Relaxed structures: U2Ir2Sn

Films of U2Ir2Sn with (100) faces were cut to different thicknesses. Each has the bulk's composition, and bare surfaces. The in-plane lattice was held at the bulk's, and all atoms relaxed.

U2Ir2Sn (P4/mbm), spin-polarized, relaxed in rVV10 (doubtful):
{"group": "P4/mbm", "cell": {"a": 7.779, "c": 3.581}, "sites": [["Ir", "4h", 0.1349, 0.3651, 0.5], ["Sn", "2b", 0, 0, 0.5], ["U", "4g", 0.1677, 0.6677, 0]]}

The (100) surface of U2Ir2Sn (P4/mbm), 3.8 Å film, spin-polarized, relaxed in PBEsol:
5
Lattice="7.5789 0 0 0 3.4903 0 0 0 15.5538" pbc="T T F"
Ir 2.587 1.745 6.751
U 4.938 0 6.862
Sn 0 1.745 7.777
U 2.641 0 8.692
Ir 4.992 1.745 8.802

The (100) surface of U2Ir2Sn (P4/mbm), 3.8 Å film, spin-polarized, relaxed in rVV10 (doubtful):
5
Lattice="7.7779 0 0 0 3.5814 0 0 0 15.5538" pbc="T T F"
U 4.921 0 6.511
Ir 2.591 1.791 7.048
Sn 0 1.791 7.777
Ir 5.187 1.791 8.505
U 2.857 0 9.042

The (100) surface of U2Ir2Sn (P4/mbm), 7.6 Å film, spin-polarized, relaxed in PBEsol:
10
Lattice="7.5789 0 0 0 3.4903 0 0 0 19.3433" pbc="T T F"
U 4.94 0 6.711
Ir 2.809 1.745 6.896
Sn 0.011 1.745 7.637
Ir 4.888 1.745 8.885
U 2.51 0 8.97
U 6.299 0 10.374
Ir 1.098 1.745 10.458
Sn 3.801 1.745 11.706
Ir 6.598 1.745 12.447
U 1.151 0 12.633

The (100) surface of U2Ir2Sn (P4/mbm), 7.6 Å film, spin-polarized, relaxed in rVV10:
10
Lattice="7.7779 0 0 0 3.5814 0 0 0 19.3433" pbc="T T F"
U 5.076 0 6.602
Ir 2.87 1.791 6.818
Sn 0.021 1.791 7.566
Ir 4.995 1.791 8.869
U 2.594 0 8.967
U 6.483 0 10.376
Ir 1.106 1.791 10.475
Sn 3.91 1.791 11.777
Ir 6.759 1.791 12.525
U 1.187 0 12.741

The (100) surface of U2Ir2Sn (P4/mbm), 11.4 Å film, spin-polarized, relaxed in PBEsol:
15
Lattice="7.5789 0 0 0 3.4903 0 0 0 23.1327" pbc="T T F"
U 4.908 0 6.68
Ir 2.761 1.745 6.951
Sn 7.555 1.745 7.628
Ir 4.865 1.745 8.862
U 2.446 0 8.999
U 6.326 0 10.324
Ir 1.017 1.745 10.515
Sn 3.789 1.745 11.566
Ir 6.562 1.745 12.618
U 1.253 0 12.808
U 5.133 0 14.134
Ir 2.714 1.745 14.271
Sn 0.024 1.745 15.504
Ir 4.818 1.745 16.182
U 2.671 0 16.453

The (100) surface of U2Ir2Sn (P4/mbm), 11.4 Å film, spin-polarized, relaxed in rVV10:
15
Lattice="7.7779 0 0 0 3.5814 0 0 0 23.1327" pbc="T T F"
U 5.022 0 6.522
Ir 2.81 1.791 6.804
Sn 7.749 1.791 7.542
Ir 4.964 1.791 8.783
U 2.533 0 8.938
U 6.486 0 10.295
Ir 1.034 1.791 10.471
Sn 3.889 1.791 11.566
Ir 6.744 1.791 12.662
U 1.292 0 12.837
U 5.245 0 14.194
Ir 2.814 1.791 14.35
Sn 0.028 1.791 15.591
Ir 4.968 1.791 16.328
U 2.756 0 16.611
